Relaxed structures: Ga3Al2N2As3

In Ga3Al2N2As3, one Al atom in 8 (next to 2 N) was replaced by Be, Hg or Pb. All runs used one cell of 40 atoms, in which the atoms and the lattice relaxed.

Ga3Al2N2As3 (Cm), relaxed in PBEsol:
{"group": "Cm", "cell": {"a": 19.055, "b": 3.641, "c": 5.125, "beta": 105.46}, "sites": [["Al", "2a", 0.1228, 0.5, 0.5786], ["Al", "2a", 0.399, 0, 0.4705], ["As", "2a", 0.0985, 0, 0.85], ["As", "2a", 0.3019, 0, 0.0532], ["As", "2a", 0.5, 0, 0.262], ["Ga", "2a", 0.2002, 0, 0.2494], ["Ga", "2a", 0.2994, 0.5, 0.7505], ["Ga", "2a", 0.4789, 0.5, 0.9474], ["N", "2a", 0.2076, 0.5, 0.4567], ["N", "2a", 0.3919, 0.5, 0.6316]]}

Be substituting for Al (next to 2 N) in Ga3Al2N2As3 (Cm), 1 in 8, relaxed in PBEsol:
40
Lattice="-1.4015 -7.1253 4.9797 1.402 -7.1264 -4.9813 8.1022 1.7817 4.9926" pbc="T T T"
Al 2.89 -8.907 -2.163
Al 2.916 -5.338 -2.103
Ga 6.04 -5.377 -1.215
As 2.082 -10.687 -0.738
As 2.083 -7.136 -0.733
As 2.059 -3.551 -0.718
As 5.668 -3.546 0.274
As 5.774 -7.127 0.393
Ga 3.468 -10.696 1.241
Ga 3.515 -7.127 1.209
Ga 3.465 -3.555 1.243
As -0.359 -8.908 1.323
As -0.364 -5.372 1.301
As 9.135 -3.533 1.312
As 8.981 -7.127 1.404
N 3.304 -12.476 2.296
N 3.32 -8.908 2.273
N 3.315 -5.347 2.274
N 3.298 -1.772 2.289
Be 6.896 -7.137 2.377
Al 6.926 -3.594 2.351
Al 1.543 -8.903 2.878
Al 1.531 -5.355 2.865
N 6.573 -8.856 3.116
N 6.571 -5.39 3.119
N 6.553 -1.788 3.162
Ga 4.685 -8.887 3.705
Ga 4.683 -5.364 3.703
Ga 4.626 -1.748 3.762
As 0.659 -7.129 4.258
Ga 7.75 -12.504 4.749
Ga 7.768 -8.872 4.661
Ga 7.766 -5.379 4.663
Ga 7.746 -1.747 4.749
As 4.259 -7.124 5.264
As 4.268 -3.581 5.254
Ga 2.053 -7.123 6.225
Al 5.526 -7.126 7.331
Al 5.529 -3.529 7.329
N 5.158 -5.336 8.142

Hg substituting for Al (next to 2 N) in Ga3Al2N2As3 (Cm), 1 in 8, relaxed in PBEsol:
40
Lattice="-1.4236 -7.2488 5.0289 1.4242 -7.2483 -5.0282 8.1325 1.8116 5.0128" pbc="T T T"
As 1.062 -5.457 -3.661
Al 3.008 -9.052 -2.088
Al 2.983 -5.476 -2.129
Ga 6.076 -5.438 -1.282
As 2.12 -3.652 -0.781
As 2.072 -10.857 -0.739
As 2.06 -7.248 -0.737
As 5.565 -7.249 0.169
As 5.667 -3.641 0.284
Ga 3.448 -10.845 1.248
Ga 3.468 -3.645 1.238
Ga 3.424 -7.245 1.267
As -0.187 -1.814 1.26
As -0.371 -5.421 1.366
Hg 7.051 -7.258 2.246
N 3.332 -12.683 2.264
N 3.292 -9.048 2.307
N 3.304 -5.432 2.298
N 3.348 -1.834 2.279
Al 6.95 -3.507 2.353
Al 1.496 -9.057 2.876
Al 1.531 -5.408 2.92
N 6.599 -1.747 3.184
N 6.518 -9.406 3.303
N 6.513 -5.087 3.296
Ga 4.648 -9.115 3.758
Ga 4.652 -5.375 3.759
Ga 4.67 -1.818 3.758
As 0.689 -7.235 4.266
Ga 7.77 -9.122 4.733
Ga 7.766 -5.373 4.721
Ga 7.843 -1.834 4.735
As 4.308 -7.248 5.256
As 4.227 -3.608 5.323
Ga 2.09 -7.259 6.25
As 7.742 -7.244 6.278
Al 5.543 -7.249 7.369
Al 5.519 -3.742 7.385
N 5.167 -5.504 8.212
Ga 6.404 -5.42 9.767

Pb substituting for Al (next to 2 N) in Ga3Al2N2As3 (Cm), 1 in 8, relaxed in PBEsol:
40
Lattice="-1.4247 -7.3682 5.0251 1.4262 -7.3693 -5.0263 8.0916 1.8417 4.9962" pbc="T T T"
As 1.06 -5.588 -3.642
Al 2.976 -9.205 -2.109
Al 2.99 -5.571 -2.124
Ga 6.06 -5.533 -1.292
As 2.06 -11.041 -0.763
As 2.075 -7.369 -0.75
As 2.125 -3.711 -0.813
As 5.604 -7.37 0.161
As 5.633 -3.723 0.267
Ga 3.422 -11.012 1.242
Ga 3.444 -3.711 1.235
As -0.17 -1.846 1.167
Ga 3.438 -7.369 1.265
As -0.371 -5.467 1.383
N 3.326 -12.9 2.244
N 3.271 -9.196 2.289
N 3.295 -5.522 2.28
Al 6.901 -3.481 2.332
N 3.32 -1.861 2.264
Pb 6.996 -7.372 2.493
Al 1.472 -9.203 2.848
Al 1.535 -5.498 2.927
N 6.562 -1.734 3.15
N 6.464 -9.738 3.326
N 6.472 -4.993 3.329
Ga 4.64 -1.844 3.744
Ga 4.603 -9.314 3.761
Ga 4.618 -5.418 3.765
As 0.691 -7.356 4.238
Ga 7.729 -5.378 4.748
Ga 7.803 -1.877 4.692
Ga 7.717 -9.358 4.752
As 4.305 -7.369 5.191
As 4.188 -3.648 5.301
Ga 2.092 -7.379 6.229
As 7.7 -7.366 6.204
Al 5.511 -7.368 7.328
Al 5.469 -3.885 7.358
N 5.136 -5.635 8.174
Ga 6.364 -5.495 9.725
